Relaxed structures from a DFT study of As on Al's site in AlP (F-43m)

They can include metastable forms, forms that only their symmetry keeps from distorting, and reference structures, such as a clean host or a free molecule. Many lattices were held, and may come from another functional.

A supercell with the defect (31 Al, 1 As and 32 P atoms, charge +2), relaxed in r2SCAN:
64
Lattice="0 10.945 0 -10.945 0 0 0 0 10.945" pbc="T T T"
Al -5.472 0.001 -0.001
As 0 0.001 0
Al -5.472 5.473 0
Al 0.001 5.473 -0.001
Al -2.759 2.76 0.051
Al -8.185 8.186 0.051
P -9.584 1.361 1.362
P -4.118 1.369 1.37
P -6.85 4.095 1.372
P -1.37 4.117 1.37
P -9.576 6.827 1.37
P -4.095 6.85 1.372
P -6.828 9.575 1.37
P -1.362 9.583 1.362
Al -5.475 2.744 2.743
Al -8.201 5.47 2.743
Al -2.743 5.476 2.743
Al -5.469 8.202 2.743
Al -2.759 0.052 2.759
Al -0.051 2.76 2.759
Al -10.893 8.186 2.759
Al -8.185 10.894 2.759
P -6.85 1.371 4.095
P -1.37 1.369 4.118
P -9.574 4.095 4.096
P -4.106 4.105 4.106
P -6.839 6.839 4.106
P -1.372 6.849 4.095
P -9.576 9.575 4.118
P -4.096 9.573 4.096
Al -5.472 0 5.472
Al 0 0.001 5.472
Al -8.201 2.744 5.469
Al -2.743 2.744 5.475
Al -5.472 5.473 5.472
Al 0 5.473 5.472
Al -8.201 8.202 5.475
Al -2.743 8.202 5.469
P -9.576 1.369 6.828
P -6.84 4.105 6.84
P -4.106 6.839 6.839
P -1.37 9.575 6.828
P -4.096 1.371 6.851
P -1.372 4.095 6.85
P -9.574 6.849 6.85
P -6.85 9.573 6.851
Al -8.185 0.052 8.185
Al -5.469 2.744 8.201
Al -10.893 2.76 8.185
Al -8.201 5.476 8.201
Al -2.743 5.47 8.201
Al -5.475 8.202 8.201
Al -0.051 8.186 8.185
Al -2.759 10.894 8.185
P -6.828 1.369 9.576
P -1.362 1.362 9.583
P -9.576 4.117 9.576
P -4.096 4.095 9.574
P -6.85 6.85 9.574
P -1.37 6.827 9.576
P -9.584 9.583 9.584
P -4.118 9.575 9.576
Al -8.185 2.76 10.893
Al -2.759 8.186 10.893

A supercell with the defect (107 Al, 1 As and 108 P atoms, charge +2), relaxed in r2SCAN:
216
Lattice="0 16.4175 0 -16.4175 0 0 0 0 16.4175" pbc="T T T"
Al -10.922 0 0
Al -5.496 0 0
As -0.002 -0.002 0.002
Al -8.208 2.741 0
Al -5.47 5.47 0.003
Al 0 5.496 0
Al -13.677 8.209 0
Al -8.209 8.209 -0.001
Al -2.74 8.209 0
Al -10.948 10.948 0.003
Al 0 10.922 0
Al -8.209 13.677 0
Al -2.761 2.762 0.055
Al -13.656 13.656 0.055
P -15.055 1.362 1.359
P -9.572 1.369 1.369
P -4.122 1.369 1.369
P -12.327 4.09 1.373
P -6.842 4.106 1.367
P -1.369 4.122 1.369
P -15.048 6.845 1.369
P -9.581 6.836 1.367
P -4.106 6.842 1.367
P -12.312 9.576 1.367
P -6.837 9.58 1.368
P -1.37 9.572 1.37
P -15.049 12.295 1.369
P -9.576 12.312 1.367
P -4.092 12.326 1.374
P -12.295 15.049 1.369
P -6.845 15.048 1.37
P -1.364 15.053 1.364
Al -8.209 0 2.74
Al -10.938 2.735 2.735
Al -5.488 2.749 2.749
Al -13.683 5.48 2.735
Al -8.21 5.475 2.737
Al -2.749 5.488 2.749
Al -10.943 8.207 2.737
Al -5.475 8.21 2.738
Al 0 8.209 2.74
Al -13.668 10.93 2.749
Al -8.208 10.942 2.738
Al -2.736 10.936 2.736
Al -10.93 13.668 2.749
Al -5.481 13.682 2.736
Al -2.763 0.054 2.763
Al -0.055 2.762 2.761
Al -16.364 13.654 2.763
Al -13.656 16.363 2.761
P -12.327 1.373 4.09
P -6.842 1.367 4.106
P -1.369 1.369 4.122
P -15.045 4.09 4.09
P -9.579 4.103 4.103
P -4.107 4.107 4.107
P -12.315 6.839 4.103
P -6.842 6.841 4.104
P -1.367 6.842 4.106
P -15.051 9.575 4.106
P -9.577 9.576 4.104
P -4.104 9.578 4.104
P -12.311 12.311 4.107
P -6.84 12.314 4.104
P -1.374 12.326 4.092
P -15.049 15.048 4.122
P -4.092 15.043 4.092
P -9.576 15.051 4.106
Al -5.471 0.004 5.471
Al 0 0 5.496
Al -13.683 2.735 5.479
Al -8.21 2.738 5.475
Al -2.749 2.749 5.488
Al -10.944 5.474 5.473
Al -5.477 5.477 5.477
Al -0.003 5.47 5.47
Al -13.68 8.207 5.475
Al -8.209 8.209 5.474
Al -2.738 8.21 5.475
Al -16.413 10.947 5.471
Al -10.94 10.94 5.477
Al -5.474 10.944 5.474
Al -13.668 13.668 5.488
Al -8.208 13.68 5.475
Al -2.736 13.682 5.481
Al -10.948 16.414 5.47
P -15.048 1.369 6.845
P -9.581 1.367 6.836
P -4.106 1.367 6.842
P -12.314 4.103 6.838
P -6.842 4.104 6.842
P -1.367 4.106 6.842
P -15.051 6.836 6.836
P -9.578 6.84 6.84
P -4.104 6.841 6.842
P -12.314 9.576 6.842
P -6.841 9.577 6.841
P -1.368 9.58 6.837
P -15.051 12.312 6.842
P -9.577 12.313 6.842
P -4.104 12.314 6.84
P -6.837 15.05 6.837
P -1.37 15.048 6.845
P -12.312 15.051 6.842
Al -13.677 0 8.208
Al -8.209 0.001 8.209
Al -2.74 0 8.209
Al -10.942 2.738 8.206
Al -5.475 2.738 8.21
Al 0 2.741 8.208
Al -13.679 5.476 8.206
Al -8.208 5.474 8.208
Al -2.737 5.475 8.21
Al -10.943 8.209 8.208
Al -5.474 8.209 8.209
Al 0.001 8.209 8.209
Al -13.68 10.942 8.21
Al -8.209 10.943 8.209
Al -2.738 10.942 8.208
Al -10.943 13.68 8.21
Al -5.475 13.68 8.208
Al 0 13.677 8.209
P -12.311 1.367 9.575
P -6.836 1.367 9.581
P -1.369 1.369 9.572
P -15.05 4.106 9.575
P -9.576 4.104 9.576
P -4.103 4.103 9.579
P -12.314 6.842 9.576
P -6.84 6.84 9.578
P -1.367 6.836 9.581
P -15.051 9.581 9.581
P -9.578 9.577 9.578
P -4.104 9.576 9.577
P -12.315 12.315 9.579
P -6.842 12.313 9.577
P -1.367 12.312 9.576
P -15.048 15.048 9.572
P -9.581 15.05 9.581
P -4.106 15.051 9.576
Al -10.947 0.005 10.947
Al 0 0 10.922
Al -8.206 2.738 10.942
Al -2.735 2.735 10.938
Al -13.667 2.75 10.928
Al -16.413 5.47 10.947
Al -10.939 5.478 10.939
Al -5.473 5.474 10.944
Al -13.679 8.211 10.942
Al -8.208 8.209 10.943
Al -2.737 8.207 10.943
Al -10.944 10.945 10.944
Al -5.477 10.94 10.94
Al -0.003 10.948 10.948
Al -13.683 13.683 10.938
Al -8.21 13.68 10.943
Al -2.749 13.668 10.93
Al -5.47 16.414 10.948
P -15.047 1.37 12.294
P -9.575 1.367 12.311
P -4.09 1.373 12.327
P -12.31 4.108 12.31
P -6.838 4.103 12.314
P -1.373 4.09 12.327
P -15.05 6.843 12.311
P -9.576 6.842 12.314
P -4.103 6.839 12.315
P -12.314 9.579 12.314
P -6.842 9.576 12.314
P -1.367 9.576 12.312
P -15.045 12.328 12.327
P -9.579 12.315 12.315
P -4.107 12.311 12.311
P -12.327 15.045 12.327
P -1.369 15.049 12.295
P -6.842 15.051 12.312
Al -8.208 0 13.677
Al -13.655 0.057 13.655
Al -5.479 2.735 13.683
Al -16.361 2.763 13.655
Al -10.928 2.75 13.667
Al -13.667 5.489 13.667
Al -8.206 5.476 13.679
Al -2.735 5.48 13.683
Al -10.942 8.211 13.679
Al -5.475 8.207 13.68
Al 0 8.209 13.677
Al -13.683 10.938 13.683
Al -8.21 10.942 13.68
Al -2.749 10.93 13.668
Al -10.938 13.683 13.683
Al -5.488 13.668 13.668
Al -0.055 13.656 13.656
Al -2.761 16.363 13.656
P -12.294 1.37 15.047
P -6.845 1.369 15.048
P -15.047 4.124 15.047
P -4.09 4.09 15.045
P -1.369 6.845 15.048
P -15.048 9.573 15.048
P -12.327 12.328 15.045
P -1.369 12.295 15.049
P -9.572 15.048 15.048
P -4.122 15.048 15.049
P -1.359 1.362 15.055
P -9.575 4.106 15.05
P -12.311 6.843 15.05
P -6.836 6.836 15.051
P -9.581 9.581 15.051
P -4.106 9.575 15.051
P -6.842 12.312 15.051
P -15.055 15.058 15.055
Al -13.655 2.763 16.361
Al -10.947 5.47 16.413
Al -5.471 10.947 16.413
Al -2.763 13.654 16.364

A supercell with the defect (31 Al, 1 As and 32 P atoms, charge +2), relaxed in HSE06 with r2SCAN's correction to the forces for the k-mesh:
64
Lattice="0 10.9393 0 -10.9393 0 0 0 0 10.9393" pbc="T T T"
Al -5.469 0.001 0
Al -5.469 5.471 0.001
Al 0 5.47 0
Al -2.758 2.758 0.052
Al -8.181 8.182 0.052
P -9.584 1.355 1.358
P -4.116 1.368 1.369
P -6.847 4.092 1.37
P -1.369 4.115 1.369
P -9.571 6.823 1.369
P -4.092 6.848 1.37
P -6.824 9.57 1.369
P -1.353 9.586 1.354
Al -5.472 2.743 2.742
Al -8.196 5.467 2.742
Al -2.742 5.474 2.742
Al -5.465 8.198 2.742
Al -2.756 0.053 2.756
Al -0.052 2.758 2.758
Al -10.886 8.183 2.756
Al -8.181 10.887 2.758
P -6.847 1.369 4.093
P -1.369 1.368 4.117
P -9.57 4.092 4.093
P -4.104 4.104 4.104
P -6.836 6.835 4.104
P -1.37 6.848 4.092
P -9.571 9.57 4.117
P -4.092 9.57 4.092
Al -5.469 -0.001 5.469
Al 0 0.001 5.469
Al -8.197 2.742 5.467
Al -2.742 2.743 5.472
Al -5.469 5.47 5.469
Al -0.001 5.471 5.469
Al -8.196 8.197 5.473
Al -2.742 8.198 5.465
P -9.572 1.367 6.825
P -4.093 1.369 6.847
P -6.836 4.103 6.836
P -1.37 4.092 6.847
P -9.57 6.846 6.847
P -4.104 6.835 6.836
P -6.847 9.569 6.847
P -1.369 9.57 6.824
Al -8.182 0.052 8.182
Al -5.467 2.742 8.197
Al -10.887 2.758 8.181
Al -8.197 5.473 8.197
Al -2.742 5.467 8.196
Al -5.473 8.197 8.196
Al -0.052 8.182 8.181
Al -2.758 10.887 8.181
P -6.825 1.367 9.572
P -1.358 1.355 9.584
P -9.572 4.114 9.572
P -4.093 4.092 9.57
P -6.847 6.846 9.57
P -1.369 6.823 9.571
P -9.585 9.582 9.585
P -4.117 9.57 9.571
As -10.937 0.003 10.937
Al -8.182 2.758 10.887
Al -2.756 8.183 10.886

A supercell with the defect (31 Al, 1 As and 32 P atoms, charge +2), relaxed in PBEsol with r2SCAN's correction to the forces for the k-mesh:
64
Lattice="0 10.9427 0 -10.9427 0 0 0 0 10.9427" pbc="T T T"
Al -5.471 0.001 -0.001
As 0 0.001 0
Al 0.001 5.472 -0.001
Al -2.757 2.758 0.051
Al -8.185 8.186 0.051
P -9.579 1.364 1.364
P -4.118 1.368 1.369
P -6.849 4.094 1.372
P -1.369 4.117 1.369
P -9.575 6.824 1.369
P -4.095 6.847 1.372
P -6.825 9.574 1.369
P -1.364 9.578 1.365
Al -5.473 2.743 2.742
Al -8.199 5.47 2.742
Al -2.743 5.474 2.743
Al -5.469 8.2 2.743
Al -2.758 0.051 2.758
Al -0.051 2.758 2.757
Al -10.891 8.185 2.758
Al -8.185 10.892 2.757
P -6.849 1.371 4.094
P -1.369 1.368 4.118
P -9.572 4.094 4.094
P -4.106 4.104 4.106
P -6.838 6.837 4.106
P -1.372 6.847 4.095
P -9.575 9.573 4.118
P -4.095 9.57 4.095
Al -5.471 0.001 5.471
Al 0.001 0.001 5.471
Al -8.199 2.744 5.468
Al -2.742 2.743 5.473
Al -10.942 5.472 5.471
Al -5.471 5.472 5.471
Al -8.199 8.2 5.473
Al -2.743 8.2 5.469
P -9.574 1.369 6.825
P -4.094 1.371 6.849
P -6.838 4.105 6.838
P -1.372 4.094 6.849
P -9.572 6.848 6.849
P -4.106 6.837 6.838
P -6.849 9.571 6.849
P -1.369 9.574 6.825
Al -8.185 0.052 8.185
Al -5.468 2.744 8.199
Al -10.89 2.759 8.184
Al -8.199 5.475 8.199
Al -2.742 5.47 8.199
Al -5.473 8.2 8.199
Al -0.051 8.186 8.185
Al -2.757 10.892 8.185
P -6.825 1.369 9.574
P -1.364 1.364 9.579
P -9.574 4.118 9.574
P -4.094 4.094 9.572
P -6.849 6.848 9.572
P -1.369 6.824 9.575
P -9.579 9.579 9.579
P -4.118 9.573 9.575
Al -8.184 2.758 10.891
Al -5.471 5.472 10.942
Al -2.758 8.185 10.891
